Relaxed structures: ThBi

The Th and Bi atoms of ThBi were arranged in different patterns on the sites that they share. All patterns used one cell of 8 atoms, and the atoms and the lattice relaxed.

ThBi (R-3m), relaxed in PBEsol:
{"group": "R-3m", "cell": {"a": 3.636, "c": 15.7}, "sites": [["Bi", "3b", 0, 0, 0.5], ["Th", "3a", 0, 0, 0]]}
